Relaxed structures: La2Ir4GaSi3

In La2Ir4GaSi3, every Si atom was replaced by Ge, Sn or Pb. Each began in the structure of La2Ir4GaSi3, and the atoms and the lattice relaxed within its symmetry.

La2Ir4GaSi3 (P-4m2), relaxed in PBEsol (our DFT code):
{"group": "P-4m2", "cell": {"a": 4.174, "c": 10.047}, "sites": [["Ga", "1c", 0.5, 0.5, 0.5], ["Ir", "1a", 0, 0, 0], ["Ir", "1b", 0.5, 0.5, 0], ["Ir", "2g", 0, 0.5, 0.6353], ["La", "2g", 0, 0.5, 0.2541], ["Si", "1d", 0, 0, 0.5], ["Si", "2g", 0, 0.5, 0.874]]}

La2Ir4GaSi3 (P-4m2), relaxed in LDA (VASP):
{"group": "P-4m2", "cell": {"a": 4.16, "c": 10.002}, "sites": [["Ga", "1c", 0.5, 0.5, 0.5], ["Ir", "1a", 0, 0, 0], ["Ir", "1b", 0.5, 0.5, 0], ["Ir", "2g", 0, 0.5, 0.6348], ["La", "2g", 0, 0.5, 0.2541], ["Si", "1d", 0, 0, 0.5], ["Si", "2g", 0, 0.5, 0.8738]]}

La2Ir4GaSi3 (P-4m2), relaxed in r2SCAN+SOC (our DFT code):
{"group": "P-4m2", "cell": {"a": 4.2, "c": 10.104}, "sites": [["Ga", "1c", 0.5, 0.5, 0.5], ["Ir", "1a", 0, 0, 0], ["Ir", "1b", 0.5, 0.5, 0], ["Ir", "2g", 0, 0.5, 0.6349], ["La", "2g", 0, 0.5, 0.2541], ["Si", "1d", 0, 0, 0.5], ["Si", "2g", 0, 0.5, 0.8748]]}

La2Ir4GaSi3 (P-4m2), relaxed in HSE06 (our DFT code):
{"group": "P-4m2", "cell": {"a": 4.196, "c": 10.035}, "sites": [["Ga", "1c", 0.5, 0.5, 0.5], ["Ir", "1a", 0, 0, 0], ["Ir", "1b", 0.5, 0.5, 0], ["Ir", "2g", 0, 0.5, 0.6355], ["La", "2g", 0, 0.5, 0.2547], ["Si", "1d", 0, 0, 0.5], ["Si", "2g", 0, 0.5, 0.8747]]}

La2Ir4GaGe3 (P-4m2), relaxed in PBEsol (our DFT code):
{"group": "P-4m2", "cell": {"a": 4.228, "c": 10.267}, "sites": [["Ga", "1c", 0.5, 0.5, 0.5], ["Ge", "1d", 0, 0, 0.5], ["Ge", "2g", 0, 0.5, 0.8708], ["Ir", "1a", 0, 0, 0], ["Ir", "1b", 0.5, 0.5, 0], ["Ir", "2g", 0, 0.5, 0.6321], ["La", "2g", 0, 0.5, 0.2538]]}

La2Ir4GaGe3 (P-4m2), relaxed in r2SCAN+SOC (our DFT code):
{"group": "P-4m2", "cell": {"a": 4.257, "c": 10.312}, "sites": [["Ga", "1c", 0.5, 0.5, 0.5], ["Ge", "1d", 0, 0, 0.5], ["Ge", "2g", 0, 0.5, 0.8714], ["Ir", "1a", 0, 0, 0], ["Ir", "1b", 0.5, 0.5, 0], ["Ir", "2g", 0, 0.5, 0.6318], ["La", "2g", 0, 0.5, 0.2539]]}

La2Ir4GaGe3 (P-4m2), relaxed in HSE06 (our DFT code):
{"group": "P-4m2", "cell": {"a": 4.254, "c": 10.253}, "sites": [["Ga", "1c", 0.5, 0.5, 0.5], ["Ge", "1d", 0, 0, 0.5], ["Ge", "2g", 0, 0.5, 0.8716], ["Ir", "1a", 0, 0, 0], ["Ir", "1b", 0.5, 0.5, 0], ["Ir", "2g", 0, 0.5, 0.6318], ["La", "2g", 0, 0.5, 0.2543]]}

La2Ir4GaSn3 (P-4m2), relaxed in PBEsol (our DFT code):
{"group": "P-4m2", "cell": {"a": 4.379, "c": 10.861}, "sites": [["Ga", "1c", 0.5, 0.5, 0.5], ["Ir", "1a", 0, 0, 0], ["Ir", "1b", 0.5, 0.5, 0], ["Ir", "2g", 0, 0.5, 0.6291], ["La", "2g", 0, 0.5, 0.2551], ["Sn", "1d", 0, 0, 0.5], ["Sn", "2g", 0, 0.5, 0.8674]]}

La2Ir4GaSn3 (P-4m2), relaxed in r2SCAN+SOC (our DFT code):
{"group": "P-4m2", "cell": {"a": 4.417, "c": 10.883}, "sites": [["Ga", "1c", 0.5, 0.5, 0.5], ["Ir", "1a", 0, 0, 0], ["Ir", "1b", 0.5, 0.5, 0], ["Ir", "2g", 0, 0.5, 0.6287], ["La", "2g", 0, 0.5, 0.2553], ["Sn", "1d", 0, 0, 0.5], ["Sn", "2g", 0, 0.5, 0.868]]}

La2Ir4GaSn3 (P-4m2), relaxed in HSE06 (our DFT code):
{"group": "P-4m2", "cell": {"a": 4.415, "c": 10.816}, "sites": [["Ga", "1c", 0.5, 0.5, 0.5], ["Ir", "1a", 0, 0, 0], ["Ir", "1b", 0.5, 0.5, 0], ["Ir", "2g", 0, 0.5, 0.6279], ["La", "2g", 0, 0.5, 0.254], ["Sn", "1d", 0, 0, 0.5], ["Sn", "2g", 0, 0.5, 0.8682]]}

La2Ir4GaPb3 (P-4m2), unstable to distortion according to a learned potential, relaxed in PBEsol (our DFT code):
{"group": "P-4m2", "cell": {"a": 4.412, "c": 11.213}, "sites": [["Ga", "1c", 0.5, 0.5, 0.5], ["Ir", "1a", 0, 0, 0], ["Ir", "1b", 0.5, 0.5, 0], ["Ir", "2g", 0, 0.5, 0.6291], ["La", "2g", 0, 0.5, 0.2581], ["Pb", "1d", 0, 0, 0.5], ["Pb", "2g", 0, 0.5, 0.865]]}

La2Ir4GaPb3 (P-4m2), unstable to distortion according to a learned potential, relaxed in LDA (VASP):
{"group": "P-4m2", "cell": {"a": 4.392, "c": 11.121}, "sites": [["Ga", "1c", 0.5, 0.5, 0.5], ["Ir", "1a", 0, 0, 0], ["Ir", "1b", 0.5, 0.5, 0], ["Ir", "2g", 0, 0.5, 0.6286], ["La", "2g", 0, 0.5, 0.2584], ["Pb", "1d", 0, 0, 0.5], ["Pb", "2g", 0, 0.5, 0.8649]]}

La2Ir4GaPb3 (P-4m2), unstable to distortion according to a learned potential, relaxed in r2SCAN+SOC (our DFT code):
{"group": "P-4m2", "cell": {"a": 4.459, "c": 11.181}, "sites": [["Ga", "1c", 0.5, 0.5, 0.5], ["Ir", "1a", 0, 0, 0], ["Ir", "1b", 0.5, 0.5, 0], ["Ir", "2g", 0, 0.5, 0.6276], ["La", "2g", 0, 0.5, 0.2582], ["Pb", "1d", 0, 0, 0.5], ["Pb", "2g", 0, 0.5, 0.8653]]}

La2Ir4GaPb3 (P-4m2), unstable to distortion according to a learned potential, relaxed in HSE06 (our DFT code):
{"group": "P-4m2", "cell": {"a": 4.459, "c": 11.113}, "sites": [["Ga", "1c", 0.5, 0.5, 0.5], ["Ir", "1a", 0, 0, 0], ["Ir", "1b", 0.5, 0.5, 0], ["Ir", "2g", 0, 0.5, 0.6272], ["La", "2g", 0, 0.5, 0.2567], ["Pb", "1d", 0, 0, 0.5], ["Pb", "2g", 0, 0.5, 0.8661]]}

La2Ir4GaGe3 (P-4m2), held on the lattice of La2Ir4GaSi3, relaxed in r2SCAN (our DFT code):
{"group": "P-4m2", "cell": {"a": 4.206, "c": 10.086}, "sites": [["Ga", "1c", 0.5, 0.5, 0.5], ["Ge", "1d", 0, 0, 0.5], ["Ge", "2g", 0, 0.5, 0.8706], ["Ir", "1a", 0, 0, 0], ["Ir", "1b", 0.5, 0.5, 0], ["Ir", "2g", 0, 0.5, 0.6316], ["La", "2g", 0, 0.5, 0.2543]]}

La2Ir4GaGe3 (P-4m2), held on the lattice of La2Ir4GaSi3, relaxed in PBEsol (our DFT code):
{"group": "P-4m2", "cell": {"a": 4.174, "c": 10.047}, "sites": [["Ga", "1c", 0.5, 0.5, 0.5], ["Ge", "1d", 0, 0, 0.5], ["Ge", "2g", 0, 0.5, 0.8698], ["Ir", "1a", 0, 0, 0], ["Ir", "1b", 0.5, 0.5, 0], ["Ir", "2g", 0, 0.5, 0.6317], ["La", "2g", 0, 0.5, 0.2539]]}

La2Ir4GaGe3 (P-4m2), held on the lattice of La2Ir4GaSi3, relaxed in r2SCAN+SOC (our DFT code):
{"group": "P-4m2", "cell": {"a": 4.2, "c": 10.104}, "sites": [["Ga", "1c", 0.5, 0.5, 0.5], ["Ge", "1d", 0, 0, 0.5], ["Ge", "2g", 0, 0.5, 0.8704], ["Ir", "1a", 0, 0, 0], ["Ir", "1b", 0.5, 0.5, 0], ["Ir", "2g", 0, 0.5, 0.6316], ["La", "2g", 0, 0.5, 0.2539]]}

La2Ir4GaGe3 (P-4m2), held on the lattice of La2Ir4GaSi3, relaxed in HSE06 (our DFT code):
{"group": "P-4m2", "cell": {"a": 4.196, "c": 10.035}, "sites": [["Ga", "1c", 0.5, 0.5, 0.5], ["Ge", "1d", 0, 0, 0.5], ["Ge", "2g", 0, 0.5, 0.8706], ["Ir", "1a", 0, 0, 0], ["Ir", "1b", 0.5, 0.5, 0], ["Ir", "2g", 0, 0.5, 0.6317], ["La", "2g", 0, 0.5, 0.2543]]}
